Computed properties of Ru3PtCo2Al6 (Cm)

Ru3PtCo2Al6 was modelled from Ru3IrCo2Al6 (Cm; itself made from RuAl by substitution) by replacing Ir by Pt.

How was it computed?
Structure relaxed by PBEsol in the program VASP. Relaxed separately: the machine-learned potential PET-OMat-S and r2SCAN (VASP).

Computing times, on virtual CPUs of a shared server
Method | k-points | One run
PBEsol (VASP) | 7×7×6 | 2.9 min on 4 CPUs
r2SCAN (VASP) | 7×7×6 | 3.4 min on 16 CPUs
PET-OMat-S | n/a | under 1 s on 1 CPU
One run is the wall time to compute the 12-atom cell from scratch, at fixed geometry with those k-points, plus any analysis of its bands, orbitals and charges, which differs between methods.

The density of states is a broadened average over interpolated bands, and can be 20% or more from the value at the Fermi level itself. The properties listed below are for a state with no moment on Co.

Where are the atoms?
data_Ru3PtCo2Al6
_symmetry_space_group_name_H-M 'Cm'
_symmetry_Int_Tables_number 8
_cell_length_a 8.338
_cell_length_b 5.852
_cell_length_c 6.589
_cell_angle_alpha 90
_cell_angle_beta 108.62
_cell_angle_gamma 90
loop_
_atom_site_label
_atom_site_fract_x
_atom_site_fract_y
_atom_site_fract_z
Al1 0.2485 0.2458 0
Al2 0.0873 0.2525 0.3428
Al3 0.4137 0.241 0.6571
Co1 0.3314 0 0.3308
Co2 0.1654 0 0.6668
Ru1 0.4964 0 0.0007
Ru2 0.8378 0 0.3329
Ru3 0.6692 0 0.6698
Pt1 0.0008 0 0.9992

What does the calculation predict?
Property | PBEsol | PET-OMat-S | r2SCAN
Formation energy (eV/atom) | −0.742 | −0.732 | n/a
Volume per atom (Å³) | 12.69 | 13.05 | 12.77
Bulk modulus (GPa) | n/a | 190 | n/a
Density of states within 0.4 eV of E_F (states/eV per atom) | 0.34 | n/a | 0.27

It has no band gap in PBEsol, and the states at the Fermi level are mainly Ru d and Co d.

What is known of its stability?
At 0 K, PET-OMat-S finds no imaginary vibration in a supercell of 48 atoms.